Relaxed structures: InSb

Hydrostatic pressure was applied to InSb. The atoms and the lattice relaxed at each pressure.

InSb (F-43m), at 2 GPa, relaxed in PBE (ABINIT):
{"group": "F-43m", "cell": {"a": 6.534}, "sites": [["In", "4a", 0, 0, 0], ["Sb", "4c", 0.25, 0.25, 0.25]]}

InSb (F-43m), at 4 GPa, relaxed in PBE (ABINIT):
{"group": "F-43m", "cell": {"a": 6.449}, "sites": [["In", "4a", 0, 0, 0], ["Sb", "4c", 0.25, 0.25, 0.25]]}

InSb (F-43m), at 8 GPa, relaxed in PBE (ABINIT):
{"group": "F-43m", "cell": {"a": 6.313}, "sites": [["In", "4a", 0, 0, 0], ["Sb", "4c", 0.25, 0.25, 0.25]]}
